Relaxed structures: SnGeSi4N8

One point defect at a time was put into SnGeSi4N8: Si vacancy (site 1 of 4); Sn-on-Si antisite (site 1 of 4). The perfect cell has 28 atoms. Its lattice was held, and the atoms relaxed.

A neutral Si vacancy (site 1 of 4) in SnGeSi4N8 (Pm), 28-atom cell, spin-polarized, relaxed in PBEsol (VASP):
27
Lattice="0 -6.0377 0 7.9236 0 -0.0182 3.946 3.0189 6.8381" pbc="T T T"
N 5.802 0 0.088
Sn 5.282 -4.521 1.173
Sn 5.282 -1.517 1.173
Si 2.236 -4.532 1.617
Si 2.236 -1.506 1.617
N 1.398 -3.019 2.046
N 1.384 0 2.077
N 6.97 -4.494 2.314
N 6.97 -1.544 2.314
N 3.767 -4.467 2.444
N 3.767 -1.571 2.444
Si 7.669 0 2.663
Si 7.74 -3.019 2.794
Si 4.203 -1.515 4.122
Si 4.203 1.515 4.122
N 7.971 0 4.341
N 4.971 0 4.368
N 5.036 -3.019 4.587
N 7.859 -3.019 4.55
N 10.536 -1.519 4.766
N 10.536 1.519 4.766
Ge 9.62 0 5.089
Ge 9.597 -3.019 5.153
Si 6.456 -3.019 5.651
N 6.523 -1.748 6.799
N 9.093 0 6.792
N 6.523 1.748 6.799

A neutral Sn-on-Si antisite (site 1 of 4) in SnGeSi4N8 (Pm), 28-atom cell, relaxed in PBEsol (VASP):
28
Lattice="0 -6.0377 0 7.9236 0 -0.0182 3.946 3.0189 6.8381" pbc="T T T"
N 5.274 0 0.02
Sn 5.36 -4.505 1.178
Sn 5.36 -1.532 1.178
Si 2.266 -4.546 1.663
Si 2.266 -1.492 1.663
N 1.448 -3.019 2.108
N 1.481 0 2.107
N 7.057 -4.515 2.237
N 7.057 -1.523 2.237
N 3.813 -4.489 2.418
N 3.813 -1.549 2.418
Si 7.791 0 2.67
Si 7.759 -3.019 2.789
Si 4.199 -1.526 4.091
Si 4.199 1.526 4.091
N 8.031 0 4.331
N 7.8 -3.019 4.536
N 4.955 0 4.47
N 5.06 -3.019 4.567
N 10.574 -1.537 4.821
N 10.574 1.537 4.821
Ge 9.558 -3.019 5.115
Ge 9.663 0 5.07
Si 6.441 -3.019 5.701
Sn 6.607 0 5.706
N 6.372 -1.667 6.775
N 8.969 0 6.761
N 6.372 1.667 6.775
